Relaxed structures: Cd2SSe

Biaxial strain was applied to Cd2SSe in the (0001) plane. Positive strain is tensile. The atoms and the rest of the lattice relaxed, so that the only stress is the imposed one.

Cd2SSe (P-6m2), relaxed in r2SCAN (VASP):
{"group": "P-6m2", "cell": {"a": 3.933, "c": 6.567}, "sites": [["Cd", "2h", "1/3", "2/3", 0.2575], ["S", "1f", "2/3", "1/3", 0.5], ["Se", "1a", 0, 0, 0]]}

Cd2SSe (P-6m2), relaxed in PBEsol+D3 (GPAW):
{"group": "P-6m2", "cell": {"a": 3.86, "c": 6.442}, "sites": [["Cd", "2h", "1/3", "2/3", 0.2584], ["S", "1f", "2/3", "1/3", 0.5], ["Se", "1a", 0, 0, 0]]}

Cd2SSe (P-6m2), relaxed in PBEsol+D3(BJ) (SIESTA):
{"group": "P-6m2", "cell": {"a": 3.855, "c": 6.452}, "sites": [["Cd", "2h", "1/3", "2/3", 0.2584], ["S", "1f", "2/3", "1/3", 0.5], ["Se", "1a", 0, 0, 0]]}

Cd2SSe (P-6m2), -1.2% biaxial strain in the (0001) plane, relaxed in r2SCAN (VASP):
{"group": "P-6m2", "cell": {"a": 3.886, "c": 6.629}, "sites": [["Cd", "2h", "1/3", "2/3", 0.2577], ["S", "1f", "2/3", "1/3", 0.5], ["Se", "1a", 0, 0, 0]]}

Cd2SSe (P-6m2), -1.2% biaxial strain in the (0001) plane, relaxed in PBEsol (Quantum ESPRESSO):
{"group": "P-6m2", "cell": {"a": 3.855, "c": 6.556}, "sites": [["Cd", "2h", "1/3", "2/3", 0.2581], ["S", "1f", "2/3", "1/3", 0.5], ["Se", "1a", 0, 0, 0]]}

Cd2SSe (P-6m2), -1.2% biaxial strain in the (0001) plane, relaxed in PBEsol+D3(BJ) (SIESTA):
{"group": "P-6m2", "cell": {"a": 3.809, "c": 6.521}, "sites": [["Cd", "2h", "1/3", "2/3", 0.2586], ["S", "1f", "2/3", "1/3", 0.5], ["Se", "1a", 0, 0, 0]]}

Cd2SSe (P-6m2), +1.2% biaxial strain in the (0001) plane, relaxed in r2SCAN (VASP):
{"group": "P-6m2", "cell": {"a": 3.98, "c": 6.507}, "sites": [["Cd", "2h", "1/3", "2/3", 0.2573], ["S", "1f", "2/3", "1/3", 0.5], ["Se", "1a", 0, 0, 0]]}

Cd2SSe (P-6m2), +1.2% biaxial strain in the (0001) plane, relaxed in PBEsol (Quantum ESPRESSO):
{"group": "P-6m2", "cell": {"a": 3.949, "c": 6.423}, "sites": [["Cd", "2h", "1/3", "2/3", 0.2577], ["S", "1f", "2/3", "1/3", 0.5], ["Se", "1a", 0, 0, 0]]}

Cd2SSe (P-6m2), +1.2% biaxial strain in the (0001) plane, relaxed in PBEsol+D3(BJ) (SIESTA):
{"group": "P-6m2", "cell": {"a": 3.902, "c": 6.384}, "sites": [["Cd", "2h", "1/3", "2/3", 0.2581], ["S", "1f", "2/3", "1/3", 0.5], ["Se", "1a", 0, 0, 0]]}

Cd2SSe (P-6m2), +2.4% biaxial strain in the (0001) plane, relaxed in r2SCAN (VASP):
{"group": "P-6m2", "cell": {"a": 4.027, "c": 6.448}, "sites": [["Cd", "2h", "1/3", "2/3", 0.257], ["S", "1f", "2/3", "1/3", 0.5], ["Se", "1a", 0, 0, 0]]}

Cd2SSe (P-6m2), +2.4% biaxial strain in the (0001) plane, relaxed in PBEsol (Quantum ESPRESSO):
{"group": "P-6m2", "cell": {"a": 3.996, "c": 6.358}, "sites": [["Cd", "2h", "1/3", "2/3", 0.2574], ["S", "1f", "2/3", "1/3", 0.5], ["Se", "1a", 0, 0, 0]]}

Cd2SSe (P-6m2), +2.4% biaxial strain in the (0001) plane, relaxed in PBEsol+D3 (GPAW):
{"group": "P-6m2", "cell": {"a": 3.953, "c": 6.311}, "sites": [["Cd", "2h", "1/3", "2/3", 0.2578], ["S", "1f", "2/3", "1/3", 0.5], ["Se", "1a", 0, 0, 0]]}

Cd2SSe (P-6m2), +2.4% biaxial strain in the (0001) plane, relaxed in PBEsol+D3(BJ) (SIESTA):
{"group": "P-6m2", "cell": {"a": 3.948, "c": 6.317}, "sites": [["Cd", "2h", "1/3", "2/3", 0.2578], ["S", "1f", "2/3", "1/3", 0.5], ["Se", "1a", 0, 0, 0]]}

Cd2SSe (P-6m2), +2.4% biaxial strain in the (0001) plane, other dimensions held, relaxed in r2SCAN (VASP):
{"group": "P-6m2", "cell": {"a": 4.027, "c": 6.567}, "sites": [["Cd", "2h", "1/3", "2/3", 0.2572], ["S", "1f", "2/3", "1/3", 0.5], ["Se", "1a", 0, 0, 0]]}

Cd2SSe (P-6m2), +2.4% biaxial strain in the (0001) plane, other dimensions held, relaxed in PBEsol (Quantum ESPRESSO):
{"group": "P-6m2", "cell": {"a": 3.996, "c": 6.488}, "sites": [["Cd", "2h", "1/3", "2/3", 0.2577], ["S", "1f", "2/3", "1/3", 0.5], ["Se", "1a", 0, 0, 0]]}

Cd2SSe (P-6m2), +2.4% biaxial strain in the (0001) plane, other dimensions held, relaxed in PBEsol+D3(BJ) (SIESTA):
{"group": "P-6m2", "cell": {"a": 3.948, "c": 6.452}, "sites": [["Cd", "2h", "1/3", "2/3", 0.258], ["S", "1f", "2/3", "1/3", 0.5], ["Se", "1a", 0, 0, 0]]}
